Relaxed structures: PtN2O2

In PtN2O2, one Pt atom in 7 was replaced by Pd or Ag. All runs used one cell of 35 atoms, in which the atoms and the lattice relaxed.

Pd substituting for Pt in PtN2O2 (R-3m), 1 in 7, relaxed in r2SCAN+rVV10 (doubtful):
{"group": "R-3", "cell": {"a": 8.27, "c": 23.697}, "sites": [["N", "6c", 0, 0, 0.4769], ["N", "18f", 0.0474, 0.238, 0.1903], ["N", "18f", 0.048, 0.2386, 0.1441], ["O", "6c", 0, 0, 0.2944], ["O", "18f", 0.0475, 0.2382, 0.3724], ["O", "18f", 0.0477, 0.2377, 0.9607], ["Pd", "3a", 0, 0, 0], ["Pt", "18f", 0.0481, 0.2389, 0.6666]]}

Pd substituting for Pt in PtN2O2 (R-3m), 1 in 7, relaxed in rVV10:
{"group": "R-3", "cell": {"a": 8.448, "c": 23.456}, "sites": [["N", "6c", 0, 0, 0.4765], ["N", "18f", 0.0474, 0.8095, 0.1905], ["N", "18f", 0.0476, 0.8094, 0.1434], ["O", "6c", 0, 0, 0.2934], ["O", "18f", 0.0476, 0.8093, 0.3735], ["O", "18f", 0.0477, 0.8096, 0.9597], ["Pd", "3a", 0, 0, 0], ["Pt", "18f", 0.0482, 0.8093, 0.6666]]}

Ag substituting for Pt in PtN2O2 (R-3m), 1 in 7, spin-polarized, relaxed in r2SCAN+rVV10 (doubtful):
{"group": "R-3", "cell": {"a": 8.331, "c": 23.707}, "sites": [["Ag", "3a", 0, 0, 0], ["N", "6c", 0, 0, 0.4769], ["N", "18f", 0.0469, 0.809, 0.1402], ["N", "18f", 0.0526, 0.8155, 0.1863], ["O", "6c", 0, 0, 0.2951], ["O", "18f", 0.0485, 0.8089, 0.3724], ["O", "18f", 0.0508, 0.7955, 0.9598], ["Pt", "18f", 0.0474, 0.8103, 0.6666]]}

Ag substituting for Pt in PtN2O2 (R-3m), 1 in 7, spin-polarized, relaxed in rVV10 (doubtful):
{"group": "R-3", "cell": {"a": 8.513, "c": 23.403}, "sites": [["Ag", "3a", 0, 0, 0], ["N", "6c", 0, 0, 0.4764], ["N", "18f", 0.0471, 0.8092, 0.1412], ["N", "18f", 0.0505, 0.8128, 0.1883], ["O", "6c", 0, 0, 0.2937], ["O", "18f", 0.0483, 0.8093, 0.3734], ["O", "18f", 0.0497, 0.7995, 0.9593], ["Pt", "18f", 0.0474, 0.8103, 0.6667]]}
